Relaxed structures: GeSe2

Films of GeSe2 with (110) faces were cut to different thicknesses. Each has the bulk's composition, and bare surfaces. The in-plane lattice was held at the bulk's, and all atoms relaxed.

The (110) surface of GeSe2 (I-42d), 6.4 Å film, relaxed in PBE (GPAW):
9
Lattice="6.4451 -0.0123 0 -0.7698 6.3989 0 0 0 17.4213" pbc="T T F"
Se 2.302 3.931 5.316
Se 2.717 0.262 6.655
Ge 2.603 2.633 7.09
Se 6.057 0.037 8.155
Ge 3 5.906 8.711
Se 2.743 3.573 9.266
Ge 0.529 0.299 10.331
Se 2.897 0.464 10.767
Se 5.65 0.433 12.105

The (110) surface of GeSe2 (I-42d), 8.6 Å film, relaxed in PBE (GPAW):
12
Lattice="6.4451 -0.0123 0 -0.7698 6.3989 0 0 0 19.5645" pbc="T T F"
Se 4.471 4.146 5.411
Se 2.452 0.867 6.703
Ge 3.199 3.136 6.861
Se 5.59 0.657 8.709
Se 2.006 3.998 8.712
Ge 2.53 6.35 8.752
Ge -0.693 6.356 10.812
Se 2.368 0.663 10.855
Se 5.228 3.992 10.853
Ge -0.024 3.142 12.704
Se 5.675 0.86 12.862
Se 1.249 4.152 14.154
